Relaxed structures: CaSi3

In CaSi3, one Si atom in 48 (site 2 of 2) was replaced by Al, As or Bi. All runs used one cell of 64 atoms, in which the atoms and the lattice relaxed.

CaSi3 (I4/mmm), relaxed in r2SCAN:
{"group": "I4/mmm", "cell": {"a": 7.218, "c": 11.377}, "sites": [["Ca", "4d", 0, 0.5, 0.25], ["Ca", "4e", 0, 0, 0.177], ["Si", "8i", 0, 0.335, 0], ["Si", "16m", 0.1889, 0.1889, 0.3957]]}

CaSi3 (I4/mmm), relaxed in PBEsol:
{"group": "I4/mmm", "cell": {"a": 7.144, "c": 11.16}, "sites": [["Ca", "4d", 0, 0.5, 0.25], ["Ca", "4e", 0, 0, 0.1736], ["Si", "8i", 0, 0.3324, 0], ["Si", "16m", 0.1845, 0.1845, 0.3919]]}

CaSi3 (I4/mmm), relaxed in r2SCAN+D3(BJ)-ATM:
{"group": "I4/mmm", "cell": {"a": 7.173, "c": 11.295}, "sites": [["Ca", "4d", 0, 0.5, 0.25], ["Ca", "4e", 0, 0, 0.1766], ["Si", "8i", 0, 0.3341, 0], ["Si", "16m", 0.1881, 0.1881, 0.3949]]}

CaSi3 (I4/mmm), relaxed in HSE06:
{"group": "I4/mmm", "cell": {"a": 7.211, "c": 11.359}, "sites": [["Ca", "4d", 0, 0.5, 0.25], ["Ca", "4e", 0, 0, 0.1764], ["Si", "8i", 0, 0.3352, 0], ["Si", "16m", 0.1877, 0.1877, 0.3957]]}

CaSi3 (I4/mmm), relaxed in HSE12:
{"group": "I4/mmm", "cell": {"a": 7.204, "c": 11.356}, "sites": [["Ca", "4d", 0, 0.5, 0.25], ["Ca", "4e", 0, 0, 0.1769], ["Si", "8i", 0, 0.3356, 0], ["Si", "16m", 0.1884, 0.1884, 0.396]]}

Al substituting for Si (site 2 of 2) in CaSi3 (I4/mmm), 1 in 48, relaxed in r2SCAN:
64
Lattice="7.2177 7.2177 0.0207 -7.2239 7.2239 0 -7.2047 0.0191 11.3718" pbc="T T T"
Si -0.011 2.42 0.006
Si -4.804 7.213 0.006
Si -2.277 2.258 1.183
Si -4.965 4.947 1.183
Si -2.259 4.965 1.195
Si 2.253 4.954 1.186
Si -2.27 9.477 1.186
Si 2.249 9.472 1.224
Si -2.269 12.179 1.207
Si -5.007 9.441 1.267
Ca -7.26 7.188 1.964
Ca 0.006 7.23 2.008
Ca -0.024 3.66 2.836
Ca -3.564 7.2 2.836
Ca 3.593 7.216 2.856
Ca -0.008 10.817 2.856
Ca -3.613 3.611 3.688
Ca -3.597 10.851 3.701
Si -5.843 5.845 4.443
Si -8.602 8.604 4.443
Si -8.569 5.879 4.492
Si -1.33 5.894 4.522
Si 1.36 5.912 4.501
Al -5.935 8.513 4.503
Si -1.312 8.584 4.501
Si 1.371 8.595 4.536
Si -3.588 1.207 5.695
Si -6.016 3.636 5.695
Si -1.169 3.628 5.7
Si -3.596 6.055 5.7
Si -3.603 8.431 5.706
Si -6.017 10.845 5.706
Si -1.177 10.844 5.705
Si -3.604 13.271 5.705
Si -5.855 5.925 6.838
Si -8.523 8.593 6.838
Si -1.374 5.85 6.901
Si -8.56 5.888 6.87
Si 1.362 5.871 6.877
Si -1.353 8.586 6.877
Si 1.355 8.579 6.917
Si -5.796 8.652 6.991
Ca -3.603 3.621 7.713
Ca -3.588 10.86 7.728
Ca -7.208 3.632 8.533
Ca -10.816 7.24 8.533
Ca -3.591 7.232 8.55
Ca -7.215 10.857 8.55
Ca -7.212 7.236 9.372
Ca 0.007 7.231 9.385
Si -4.977 2.247 10.232
Si -9.454 4.994 10.193
Si -4.969 4.985 10.186
Si -2.234 4.99 10.208
Si -9.463 9.479 10.186
Si -4.967 9.481 10.219
Si -2.229 9.476 10.199
Si -4.972 12.219 10.199
Si -7.21 4.821 11.371
Si -9.627 7.238 11.371
Si -4.794 7.237 11.381
Si -2.414 7.236 11.382
Si -7.21 9.653 11.381
Si -7.212 12.034 11.382

Al substituting for Si (site 2 of 2) in CaSi3 (I4/mmm), 1 in 48, relaxed in PBEsol:
64
Lattice="7.1439 7.1439 0.018 -7.1544 7.1544 0 -7.1351 0.0193 11.1626" pbc="T T T"
Si -0.011 2.374 0.009
Si -4.78 7.144 0.009
Si -2.278 2.255 1.207
Si -4.899 4.876 1.207
Si -2.265 4.889 1.207
Si 2.252 4.867 1.204
Si -2.288 9.406 1.204
Si 2.244 9.398 1.235
Si -2.273 12.035 1.22
Si -4.94 9.369 1.298
Ca -7.189 7.12 1.902
Ca 0 7.154 1.939
Ca -0.03 3.628 2.784
Ca -3.527 7.124 2.784
Ca 3.553 7.139 2.8
Ca -0.016 10.707 2.8
Ca -3.575 3.579 3.651
Ca -3.559 10.75 3.663
Si -5.808 5.808 4.315
Si -8.5 8.501 4.315
Si -8.452 5.856 4.37
Si -1.294 5.86 4.404
Si 1.318 5.869 4.383
Al -5.86 8.448 4.35
Si -1.285 8.473 4.383
Si 1.331 8.486 4.404
Si -3.556 1.212 5.582
Si -5.943 3.599 5.582
Si -1.179 3.59 5.594
Si -3.564 5.976 5.594
Si -3.561 8.363 5.599
Si -5.946 10.748 5.599
Si -1.186 10.736 5.598
Si -3.573 13.122 5.598
Si -1.328 5.827 6.817
Si 1.32 5.847 6.797
Si -8.451 5.857 6.783
Si -5.831 5.907 6.751
Si -8.402 8.478 6.751
Si -1.307 8.474 6.797
Si 1.315 8.469 6.829
Si -5.781 8.528 6.896
Ca -3.568 3.586 7.531
Ca -3.558 10.75 7.544
Ca -7.138 3.598 8.373
Ca -10.711 7.171 8.373
Ca -3.556 7.156 8.394
Ca -7.153 10.753 8.394
Ca -7.149 7.159 9.241
Ca 0.003 7.157 9.247
Si -4.895 2.259 9.999
Si -9.401 4.908 9.963
Si -4.89 4.896 9.959
Si -2.251 4.904 9.977
Si -9.412 9.419 9.959
Si -4.894 9.415 9.977
Si -2.248 9.413 9.971
Si -4.896 12.061 9.971
Si -7.141 4.789 11.165
Si -9.52 7.168 11.165
Si -4.771 7.162 11.171
Si -2.378 7.161 11.172
Si -7.147 9.538 11.171
Si -7.148 11.93 11.172

Al substituting for Si (site 2 of 2) in CaSi3 (I4/mmm), 1 in 48, relaxed in r2SCAN+D3(BJ)-ATM:
64
Lattice="7.1729 7.1729 0.0204 -7.1798 7.1798 0 -7.1605 0.0193 11.2813" pbc="T T T"
Si -0.012 2.398 0.008
Si -4.782 7.168 0.008
Si -2.268 2.248 1.185
Si -4.932 4.912 1.185
Si -2.253 4.927 1.192
Si 2.243 4.916 1.188
Si -2.264 9.423 1.188
Si 2.237 9.416 1.221
Si -2.261 12.099 1.205
Si -4.974 9.386 1.271
Ca -7.216 7.143 1.946
Ca 0.004 7.184 1.984
Ca -0.026 3.639 2.814
Ca -3.541 7.154 2.814
Ca 3.571 7.171 2.833
Ca -0.009 10.751 2.833
Ca -3.59 3.59 3.665
Ca -3.573 10.787 3.678
Si -5.814 5.819 4.397
Si -8.507 5.852 4.446
Si -8.541 8.546 4.397
Al -5.889 8.471 4.446
Si -1.314 5.865 4.477
Si 1.344 5.88 4.456
Si -1.299 8.524 4.456
Si 1.357 8.536 4.485
Si -3.566 1.205 5.646
Si -5.975 3.614 5.646
Si -1.169 3.606 5.654
Si -3.574 6.011 5.654
Si -3.577 8.383 5.66
Si -5.977 10.783 5.66
Si -1.175 10.777 5.659
Si -3.583 13.184 5.659
Si 1.347 5.845 6.835
Si -8.5 5.86 6.825
Si -5.828 5.903 6.795
Si -8.457 8.531 6.795
Si -1.335 8.526 6.835
Si -1.356 5.824 6.857
Si 1.341 8.521 6.87
Si -5.774 8.586 6.944
Ca -3.581 3.599 7.641
Ca -3.567 10.793 7.657
Ca -7.163 3.61 8.465
Ca -10.75 7.196 8.465
Ca -3.569 7.186 8.484
Ca -7.174 10.791 8.484
Ca -7.17 7.189 9.31
Ca 0.007 7.187 9.317
Si -4.938 2.242 10.14
Si -4.93 4.942 10.098
Si -2.232 4.948 10.116
Si -9.405 4.955 10.101
Si -9.418 9.43 10.098
Si -4.93 9.43 10.123
Si -2.227 9.426 10.109
Si -4.934 12.133 10.109
Si -7.166 4.797 11.282
Si -9.563 7.193 11.282
Si -4.773 7.192 11.291
Si -2.393 7.191 11.292
Si -7.168 9.587 11.291
Si -7.169 11.966 11.292

Al substituting for Si (site 2 of 2) in CaSi3 (I4/mmm), 1 in 48, relaxed in HSE06:
64
Lattice="7.2114 7.2114 0.0214 -7.2163 7.2163 0 -7.1972 0.0191 11.368" pbc="T T T"
Si -2.288 2.27 1.178
Si -4.947 4.928 1.178
Si 2.267 4.932 1.179
Si -2.265 4.951 1.201
Si -2.285 9.483 1.179
Si 2.256 9.472 1.234
Si -2.274 12.159 1.215
Si -4.986 9.447 1.269
Ca -7.25 7.182 1.955
Ca 0.006 7.222 1.995
Ca -0.021 3.655 2.835
Ca -3.561 7.195 2.835
Ca 3.588 7.207 2.854
Ca -0.009 10.805 2.854
Ca -3.61 3.606 3.698
Ca -3.592 10.84 3.714
Si -5.843 5.833 4.43
Si -8.599 8.589 4.43
Si -8.546 5.886 4.497
Si -1.318 5.898 4.527
Si 1.353 5.92 4.494
Al -5.947 8.486 4.517
Si -1.297 8.57 4.494
Si 1.365 8.582 4.541
Si -3.583 1.204 5.696
Si -6.012 3.633 5.696
Si -1.165 3.626 5.702
Si -3.59 6.051 5.702
Si -3.601 8.421 5.709
Si -6.012 10.831 5.709
Si -1.173 10.833 5.704
Si -3.6 13.26 5.704
Si -5.857 5.933 6.823
Si -8.5 8.576 6.823
Si -1.372 5.845 6.904
Si -8.547 5.885 6.871
Si 1.353 5.872 6.866
Si -1.344 8.569 6.866
Si 1.346 8.562 6.919
Si -5.784 8.649 7.001
Ca -3.6 3.617 7.706
Ca -3.581 10.852 7.723
Ca -7.201 3.629 8.529
Ca -10.804 7.231 8.529
Ca -3.585 7.226 8.548
Ca -7.206 10.847 8.548
Ca -7.204 7.229 9.374
Ca 0.008 7.224 9.384
Si -4.969 2.247 10.237
Si -9.449 4.983 10.199
Si -4.961 4.979 10.179
Si -2.235 4.981 10.215
Si -9.453 9.471 10.179
Si -4.957 9.476 10.227
Si -2.226 9.469 10.195
Si -4.963 12.207 10.195
Si -7.208 2.44 11.37
Si -7.202 4.815 11.364
Si -11.992 7.224 11.37
Si -9.618 7.231 11.364
Si -4.786 7.231 11.374
Si -2.411 7.23 11.375
Si -7.202 9.647 11.374
Si -7.203 12.021 11.375

Al substituting for Si (site 2 of 2) in CaSi3 (I4/mmm), 1 in 48, relaxed in HSE12:
64
Lattice="7.2065 7.2065 0.0219 -7.2114 7.2114 0 -7.1919 0.0195 11.3646" pbc="T T T"
Si -2.285 2.268 1.174
Si -4.943 4.926 1.174
Si -2.262 4.949 1.2
Si 2.266 4.929 1.174
Si -2.283 9.478 1.174
Si 2.253 9.465 1.236
Si -2.272 12.151 1.213
Si -4.983 9.44 1.268
Ca -7.246 7.176 1.96
Ca 0.006 7.218 1.999
Ca -0.02 3.653 2.835
Ca -3.558 7.191 2.835
Ca 3.587 7.203 2.854
Ca -0.009 10.798 2.854
Ca -3.61 3.602 3.697
Ca -3.589 10.833 3.714
Si -5.836 5.824 4.432
Si -8.598 8.587 4.432
Si -8.544 5.878 4.502
Si -1.323 5.888 4.531
Si 1.358 5.916 4.495
Al -5.947 8.476 4.524
Si -1.295 8.569 4.495
Si 1.366 8.577 4.551
Si -3.579 1.204 5.699
Si -6.008 3.632 5.699
Si -1.162 3.623 5.701
Si -3.588 6.049 5.701
Si -3.601 8.414 5.708
Si -6.008 10.822 5.708
Si -1.169 10.825 5.704
Si -3.598 13.254 5.704
Si -5.845 5.915 6.812
Si -8.508 8.578 6.812
Si -1.382 5.829 6.896
Si -8.55 5.873 6.864
Si 1.359 5.86 6.854
Si -1.351 8.571 6.854
Si 1.354 8.565 6.916
Si -5.768 8.655 6.99
Ca -3.596 3.615 7.712
Ca -3.577 10.846 7.729
Ca -7.197 3.626 8.526
Ca -10.797 7.226 8.526
Ca -3.584 7.224 8.543
Ca -7.199 10.839 8.543
Ca -7.196 7.227 9.358
Ca 0.008 7.219 9.369
Si -4.975 2.236 10.242
Si -9.432 4.991 10.202
Si -4.967 4.987 10.18
Si -2.224 4.987 10.218
Si -9.435 9.456 10.18
Si -4.962 9.461 10.235
Si -2.214 9.454 10.197
Si -4.969 12.209 10.197
Si -7.204 2.443 11.364
Si -7.196 4.809 11.359
Si -11.98 7.219 11.364
Si -9.613 7.227 11.359
Si -4.778 7.226 11.368
Si -2.412 7.226 11.37
Si -7.197 9.645 11.368
Si -7.197 12.011 11.37

As substituting for Si (site 2 of 2) in CaSi3 (I4/mmm), 1 in 48, relaxed in r2SCAN:
64
Lattice="7.2314 7.2314 0.0015 -7.2374 7.2374 0 -7.2332 0.0042 11.3643" pbc="T T T"
Si -0.006 2.423 0.002
Si -4.814 7.231 0.002
Si -2.252 2.25 1.184
Si -4.987 4.985 1.184
Si -2.258 4.98 1.182
Si 2.246 4.984 1.199
Si -4.983 9.491 1.17
Si -2.253 9.484 1.199
Si 2.238 9.476 1.166
Si -2.26 12.215 1.191
Ca -7.254 7.221 2.006
Ca -0.006 7.231 2.018
Ca -0.012 3.631 2.842
Ca -3.606 7.225 2.842
Ca 3.61 7.234 2.836
Ca -0.003 10.847 2.836
Ca -3.617 3.62 3.659
Ca -3.613 10.862 3.671
As -5.852 8.622 4.399
Si -5.846 5.791 4.508
Si -8.61 5.865 4.496
Si -1.377 5.861 4.507
Si 1.373 5.869 4.506
Si -8.684 8.629 4.508
Si -1.369 8.611 4.506
Si 1.371 8.608 4.49
Si -3.635 1.189 5.684
Si -6.048 3.603 5.684
Si -1.189 3.622 5.682
Si -3.615 6.048 5.682
Si -3.548 8.431 5.722
Si -6.044 10.927 5.722
Si -1.197 10.852 5.687
Si -3.622 13.278 5.687
Si -5.853 8.622 6.829
Si -8.599 5.876 6.866
Si -5.872 5.877 6.875
Si -1.348 5.89 6.879
Si 1.361 5.89 6.895
Si -8.598 8.603 6.875
Si -1.348 8.599 6.895
Si 1.348 8.586 6.864
Ca -3.615 3.623 7.7
Ca -3.616 10.859 7.697
Ca -7.233 3.623 8.524
Ca -10.852 7.242 8.524
Ca -3.62 7.229 8.522
Ca -7.246 10.855 8.522
Ca -7.239 7.236 9.348
Ca 0 7.237 9.366
Si -4.996 9.478 10.15
Si -4.991 2.247 10.172
Si -9.481 4.993 10.175
Si -4.99 4.988 10.189
Si -2.247 4.991 10.182
Si -9.487 9.484 10.189
Si -2.256 9.481 10.177
Si -4.994 12.219 10.177
Si -7.237 4.811 11.364
Si -9.663 7.237 11.364
Si -4.814 7.232 11.363
Si -2.43 7.235 11.363
Si -7.243 9.661 11.363
Si -7.24 12.044 11.363

As substituting for Si (site 2 of 2) in CaSi3 (I4/mmm), 1 in 48, relaxed in PBEsol:
64
Lattice="7.1627 7.1627 0.0002 -7.1629 7.1629 0 -7.1626 0.0003 11.1544" pbc="T T T"
Si -0.004 2.379 0.003
Si -0.003 4.779 0
Si -4.784 7.159 0.003
Si -2.383 7.16 0
Si -2.257 2.256 1.199
Si -4.907 4.906 1.199
Si -2.259 4.903 1.194
Si 2.252 4.91 1.213
Si -4.896 9.43 1.181
Si -2.253 9.415 1.213
Si 2.255 9.418 1.185
Si -2.259 12.067 1.202
Ca -7.178 7.148 1.933
Ca -0.003 7.16 1.939
Ca -0.008 3.591 2.79
Ca -3.572 7.155 2.79
Ca 3.577 7.163 2.785
Ca 0 10.74 2.785
Ca -3.578 3.585 3.635
Ca -3.573 10.753 3.643
As -5.827 8.499 4.3
Si -8.491 5.835 4.377
Si -5.824 5.763 4.391
Si -1.325 5.838 4.381
Si 1.325 5.846 4.381
Si -8.563 8.502 4.391
Si -1.317 8.487 4.381
Si 1.329 8.492 4.367
Si -3.599 1.193 5.582
Si -5.969 3.564 5.582
Si -1.194 3.583 5.578
Si -3.58 5.968 5.578
Si -3.516 8.37 5.61
Si -1.204 10.745 5.582
Si -5.956 10.81 5.61
Si -3.581 13.121 5.582
Si -8.486 5.84 6.777
Si -5.838 5.841 6.786
Si -1.313 5.85 6.781
Si 1.329 5.848 6.8
Si -8.485 8.488 6.786
Si -5.825 8.501 6.761
Si -1.315 8.492 6.8
Si 1.316 8.479 6.772
Ca -3.578 3.585 7.515
Ca -3.582 10.744 7.512
Ca -7.161 3.584 8.367
Ca -10.742 7.165 8.367
Ca -3.581 7.157 8.365
Ca -7.169 10.745 8.365
Ca -7.166 7.16 9.216
Ca 0.001 7.164 9.222
Si -4.907 2.256 9.944
Si -9.423 4.903 9.945
Si -4.913 9.413 9.927
Si -2.261 9.419 9.948
Si -4.907 12.064 9.948
Si -4.905 4.905 9.961
Si -2.257 4.906 9.95
Si -9.421 9.421 9.961
Si -4.783 7.159 11.153
Si -2.383 7.161 11.153
Si -7.167 9.542 11.153
Si -7.165 11.942 11.153

As substituting for Si (site 2 of 2) in CaSi3 (I4/mmm), 1 in 48, relaxed in r2SCAN+D3(BJ)-ATM:
64
Lattice="7.1869 7.1869 0.001 -7.1915 7.1915 0 -7.1884 0.0031 11.2818" pbc="T T T"
Si -0.005 2.401 0.003
Si -0.004 4.784 0
Si -4.79 7.186 0.003
Si -2.407 7.188 0
Si -2.243 2.242 1.183
Si -4.95 4.949 1.183
Si -2.248 4.944 1.18
Si 2.238 4.948 1.197
Si -4.944 9.439 1.168
Si -2.243 9.429 1.197
Si 2.232 9.423 1.167
Si -2.249 12.134 1.189
Ca -7.207 7.176 1.985
Ca -0.005 7.186 1.994
Ca -0.01 3.608 2.821
Ca -3.584 7.181 2.821
Ca 3.587 7.189 2.816
Ca -0.003 10.779 2.816
Ca -3.594 3.598 3.641
Ca -3.589 10.794 3.652
Si 1.354 8.546 4.448
As -5.824 8.559 4.364
Si -8.548 5.835 4.454
Si -5.819 5.761 4.467
Si -1.358 5.833 4.464
Si 1.355 5.841 4.463
Si -1.351 8.547 4.463
Si -8.622 8.565 4.467
Si -3.613 1.187 5.643
Si -6.004 3.579 5.643
Si -1.188 3.599 5.641
Si -3.593 6.003 5.641
Si -1.197 10.784 5.645
Si -3.599 13.186 5.645
Si -3.526 8.385 5.679
Si -5.998 10.857 5.679
Si -8.539 5.844 6.824
Si -5.841 5.845 6.833
Si -1.336 5.856 6.836
Si -8.538 8.542 6.833
Si 1.337 8.528 6.823
Si -5.824 8.559 6.793
Si 1.349 5.856 6.852
Si -1.335 8.54 6.852
Ca -3.592 3.6 7.635
Ca -3.594 10.789 7.631
Ca -7.188 3.6 8.463
Ca -10.783 7.195 8.463
Ca -3.597 7.183 8.461
Ca -7.2 10.786 8.461
Ca -7.193 7.19 9.289
Ca 0 7.191 9.304
Si -4.951 2.241 10.089
Si -4.95 4.948 10.106
Si -9.431 4.952 10.091
Si -2.241 4.951 10.098
Si -9.435 9.433 10.106
Si -4.956 9.427 10.069
Si -2.248 9.43 10.093
Si -4.953 12.135 10.093
Si -4.79 7.186 11.281
Si -2.408 7.189 11.281
Si -7.197 9.593 11.281
Si -7.194 11.975 11.281

As substituting for Si (site 2 of 2) in CaSi3 (I4/mmm), 1 in 48, relaxed in HSE06:
64
Lattice="7.2234 7.2234 0.0009 -7.2285 7.2285 0 -7.2252 0.0033 11.3498" pbc="T T T"
Si -0.007 2.422 0
Si -4.806 7.222 0
Si -2.261 2.26 1.186
Si -4.968 4.968 1.186
Si -2.268 4.96 1.181
Si 2.257 4.968 1.203
Si -4.967 9.49 1.171
Si -2.261 9.485 1.203
Si 2.248 9.476 1.162
Si -2.27 12.187 1.191
Ca -7.246 7.211 1.994
Ca -0.006 7.222 2.008
Ca -0.015 3.628 2.835
Ca -3.6 7.214 2.835
Ca 3.608 7.228 2.83
Ca -0.001 10.837 2.83
Ca -3.611 3.617 3.667
Ca -3.606 10.851 3.674
As -5.849 8.607 4.396
Si -5.847 5.795 4.508
Si -8.592 5.865 4.491
Si -1.371 5.858 4.503
Si 1.367 5.864 4.503
Si -8.662 8.61 4.508
Si -1.365 8.596 4.503
Si 1.37 8.598 4.481
Si -3.63 1.186 5.672
Si -6.042 3.598 5.672
Si -1.186 3.616 5.671
Si -3.612 6.042 5.671
Si -3.548 8.421 5.71
Si -1.193 10.841 5.676
Si -6.036 10.909 5.71
Si -3.616 13.264 5.676
Si -5.863 8.594 6.819
Si -8.579 5.878 6.86
Si -5.879 5.886 6.872
Si -1.331 5.897 6.872
Si 1.352 5.89 6.89
Si -8.571 8.578 6.872
Si -1.338 8.58 6.89
Si 1.332 8.561 6.852
Ca -3.611 3.618 7.68
Ca -3.612 10.845 7.676
Ca -7.224 3.618 8.51
Ca -10.839 7.233 8.51
Ca -3.616 7.22 8.508
Ca -7.237 10.841 8.508
Ca -7.231 7.226 9.348
Ca 0 7.228 9.361
Si -4.987 9.469 10.133
Si -4.982 2.246 10.16
Si -9.474 4.983 10.161
Si -4.981 4.976 10.181
Si -2.245 4.983 10.17
Si -9.481 9.476 10.181
Si -2.26 9.473 10.166
Si -4.984 12.197 10.166
Si -7.229 4.803 11.345
Si -9.654 7.228 11.345
Si -4.806 7.222 11.346
Si -2.429 7.226 11.344
Si -7.235 9.651 11.346
Si -7.231 12.028 11.344

As substituting for Si (site 2 of 2) in CaSi3 (I4/mmm), 1 in 48, relaxed in HSE12:
64
Lattice="7.2293 7.2293 -0.0019 -7.2323 7.2323 0 -7.2323 0 11.3822" pbc="T T T"
Si -2.283 2.279 1.191
Si -4.953 4.95 1.191
Si -2.285 4.948 1.189
Si 2.275 4.952 1.201
Si -4.952 9.513 1.182
Si -2.28 9.507 1.201
Si 2.266 9.498 1.162
Si -2.282 12.182 1.195
Ca -7.244 7.221 2.019
Ca -0.005 7.227 2.02
Ca -0.017 3.63 2.825
Ca -3.602 7.216 2.825
Ca 3.607 7.232 2.819
Ca 0 10.84 2.819
Ca -3.615 3.617 3.666
Ca -3.594 10.87 3.667
As -5.779 8.686 4.438
Si -1.474 1.412 4.536
Si -8.624 5.841 4.529
Si -5.821 5.758 4.536
Si -1.409 5.823 4.533
Si 1.409 5.819 4.529
Si -1.413 8.641 4.529
Si 1.411 8.643 4.511
Si -3.635 1.184 5.667
Si -6.048 3.597 5.667
Si -1.181 3.616 5.672
Si -3.617 6.052 5.672
Si -3.561 8.42 5.707
Si -1.181 10.846 5.674
Si -6.045 10.904 5.707
Si -3.618 13.284 5.674
Si -8.574 5.891 6.886
Si -5.901 5.917 6.889
Si -1.332 5.9 6.89
Si 1.344 5.916 6.904
Si 1.297 8.529 6.872
Si -8.548 8.564 6.889
Si -5.894 8.57 6.852
Si -1.316 8.576 6.904
Ca -3.622 3.61 7.71
Ca -3.614 10.851 7.711
Ca -7.225 3.616 8.521
Ca -10.849 7.239 8.521
Ca -3.616 7.224 8.517
Ca -7.241 10.849 8.517
Ca -7.243 7.222 9.373
Ca -0.006 7.226 9.38
Si -5.026 2.207 10.212
Si -9.448 5.017 10.215
Si -5.02 5.009 10.225
Si -2.216 5.016 10.22
Si -9.455 9.445 10.225
Si -5.031 9.434 10.178
Si -2.226 9.444 10.214
Si -5.021 12.239 10.214
Si -7.24 2.428 11.367
Si -7.235 4.797 11.364
Si -12.036 7.224 11.367
Si -9.668 7.23 11.364
Si -4.805 7.225 11.36
Si -2.436 7.229 11.361
Si -7.24 9.66 11.36
Si -7.235 12.029 11.361

Bi substituting for Si (site 2 of 2) in CaSi3 (I4/mmm), 1 in 48, relaxed in r2SCAN:
64
Lattice="7.262 7.262 0.024 -7.2774 7.2774 0 -7.251 0.0265 11.3932" pbc="T T T"
Si -0.01 2.435 0.003
Si -4.842 7.268 0.003
Si -2.294 2.273 1.18
Si -5.004 4.983 1.18
Si -2.304 4.974 1.165
Si 2.264 4.992 1.207
Si -2.285 9.542 1.207
Si 2.259 9.536 1.192
Si -5.004 9.551 1.184
Si -2.311 12.244 1.198
Ca -7.376 7.179 1.904
Ca 0.005 7.283 2.013
Ca -0.068 3.76 2.82
Ca -3.518 7.21 2.82
Ca 3.606 7.271 2.858
Ca -0.006 10.883 2.858
Ca -3.642 3.636 3.679
Ca -3.588 10.967 3.702
Bi -5.919 8.636 4.277
Si -1.546 1.457 4.509
Si -5.82 5.731 4.509
Si -8.66 5.895 4.503
Si 1.37 8.648 4.548
Si -1.357 5.921 4.56
Si 1.38 5.946 4.552
Si -1.331 8.657 4.552
Si -3.668 1.207 5.734
Si -6.071 3.609 5.734
Si -1.183 3.67 5.725
Si -3.608 6.095 5.725
Si -1.193 10.916 5.737
Si -3.639 13.362 5.737
Si -3.502 8.48 5.806
Si -6.075 11.052 5.806
Si -8.617 5.938 6.869
Si -5.867 5.897 6.885
Si -1.363 5.914 6.933
Si 1.38 5.942 6.945
Si 1.372 8.65 6.932
Si -8.658 8.688 6.885
Si -1.335 8.657 6.945
Si -5.792 8.763 6.98
Ca -3.622 3.655 7.756
Ca -3.604 10.951 7.768
Ca -7.261 3.66 8.556
Ca -10.895 7.294 8.556
Ca -3.619 7.267 8.569
Ca -7.288 10.936 8.569
Ca -7.26 7.295 9.361
Ca 0.007 7.285 9.411
Si -5.02 2.257 10.202
Si -5.024 5.034 10.227
Si -2.239 5.038 10.227
Si -9.494 5.061 10.197
Si -9.521 9.531 10.227
Si -5.023 9.532 10.201
Si -2.239 9.521 10.225
Si -5.034 12.316 10.225
Si -7.266 4.852 11.375
Si -9.703 7.289 11.375
Si -4.833 7.285 11.389
Si -2.452 7.282 11.386
Si -7.27 9.722 11.389
Si -7.272 12.103 11.386

Bi substituting for Si (site 2 of 2) in CaSi3 (I4/mmm), 1 in 48, relaxed in PBEsol:
64
Lattice="7.1914 7.1914 0.0207 -7.2038 7.2038 0 -7.1813 0.0225 11.1699" pbc="T T T"
Si -0.01 2.389 0.011
Si -4.815 7.194 0.011
Si -2.29 2.259 1.193
Si -4.945 4.913 1.193
Si -2.302 4.902 1.166
Si 2.256 4.923 1.215
Si -4.925 9.482 1.195
Si -2.281 9.46 1.215
Si 2.255 9.458 1.201
Si -2.297 12.11 1.201
Ca -7.298 7.109 1.845
Ca 0.003 7.207 1.94
Ca -0.07 3.72 2.767
Ca -3.484 7.134 2.767
Ca 3.565 7.192 2.799
Ca -0.012 10.769 2.799
Ca -3.602 3.602 3.646
Ca -3.547 10.861 3.665
Bi -5.859 8.548 4.164
Si -1.514 1.398 4.373
Si -5.806 5.69 4.373
Si -8.531 5.877 4.375
Si -1.298 5.906 4.435
Si 1.335 5.917 4.421
Si -1.287 8.539 4.421
Si 1.34 8.544 4.416
Si -3.633 1.21 5.616
Si -5.994 3.571 5.616
Si -1.189 3.627 5.608
Si -3.576 6.014 5.608
Si -1.2 10.809 5.62
Si -3.598 13.208 5.62
Si -3.462 8.417 5.683
Si -5.99 10.946 5.683
Si -8.496 5.912 6.768
Si -5.847 5.907 6.78
Si -1.322 5.882 6.833
Si 1.326 8.53 6.837
Si -8.501 8.561 6.78
Si 1.342 5.913 6.85
Si -1.291 8.546 6.85
Si -5.785 8.623 6.919
Ca -3.587 3.617 7.544
Ca -3.577 10.831 7.556
Ca -7.187 3.628 8.389
Ca -10.78 7.22 8.389
Ca -3.58 7.192 8.403
Ca -7.215 10.828 8.403
Ca -7.198 7.209 9.236
Ca 0.004 7.208 9.274
Si -4.934 2.269 9.957
Si -9.458 4.949 9.952
Si -4.929 4.93 9.984
Si -2.266 4.937 9.979
Si -9.477 9.479 9.984
Si -4.935 9.472 9.953
Si -2.262 9.471 9.98
Si -4.937 12.146 9.98
Si -7.196 4.822 11.16
Si -9.585 7.211 11.16
Si -4.81 7.208 11.17
Si -2.412 7.206 11.168
Si -7.2 9.597 11.17
Si -7.201 11.995 11.168
